Trigonal Li4CuCl5 from first principles

The starting structure is a calculated one from the Alexandria database (agm006125236).

Method
Structure relaxed by r2SCAN in our DFT code. Also run on that structure: the hybrid HSE06 (our DFT code). Relaxed separately: PBEsol (our DFT code) and PBEsol+U (VASP; U = 5.2 eV on Cu d).

Computing times, on virtual CPUs of a shared AMD EPYC server
Method | k-points | One run
r2SCAN (our DFT code) | 8×8×8 | 1.7 min on 1 CPU
PBEsol (our DFT code) | 8×8×8 | 45 s on 1 CPU
PBEsol+U (VASP) | 8×8×8 | not given
mBEEF (VASP) | 8×8×8 | not given
LAK (VASP) | 8×8×8 | not given
HSE06 (our DFT code) | 5×5×5 | 65 s on 2 CPUs
DSH (VASP) | 5×5×5 | not given
One run is the wall time to compute the 10-atom cell from scratch, at fixed geometry with those k-points, plus any analysis of its bands, orbitals and charges, which differs between methods. One run of DSH (VASP) leaves out the run for its permittivity.

Structure
data_Li4CuCl5
_symmetry_space_group_name_H-M 'R3m'
_symmetry_Int_Tables_number 160
_cell_length_a 3.849
_cell_length_b 3.849
_cell_length_c 47.015
_cell_angle_alpha 90
_cell_angle_beta 90
_cell_angle_gamma 120
loop_
_atom_site_label
_atom_site_fract_x
_atom_site_fract_y
_atom_site_fract_z
Li1 0 0 0.0001
Li2 0 0 0.1987
Li3 0 0 0.4006
Li4 0 0 0.5994
Cl1 0 0 0.0505
Cl2 0 0 0.2492
Cl3 0 0 0.4509
Cl4 0 0 0.6498
Cl5 0 0 0.8491
Cu1 0 0 0.7996

Li has 4 Cl at 2.35 to 2.37 Å; Cu has 4 Cl at 2.33 to 2.34 Å.

Properties
Property | r2SCAN | HSE06 | PBEsol | PBEsol+U
Band gap (eV) | 2.27 | 3.71 | 1.83 | 2.89
Formation energy (eV/atom) | −1.764 | n/a | −1.577 | n/a
Volume per atom (Å³) | 20.10 | n/a | 19.70 | 19.79
Mean static permittivity | 4.8 | n/a | 5.0 | n/a
Bulk modulus (GPa) | n/a | n/a | 31 | n/a
Harmonic-mean electron mass (m_e) | 0.508 | n/a | 0.464 | 0.484
Harmonic-mean hole mass (m_e) | 1.72 | n/a | 1.40 | 1.31

In r2SCAN the gap is direct; the valence edge is mainly Cu d; the conduction edge is mainly Cu s and Cl s. The hybrid DSH in the program VASP disagrees on the band gap, giving 6.75 eV.

Stability
At 0 K, r2SCAN finds no imaginary vibration at the zone centre.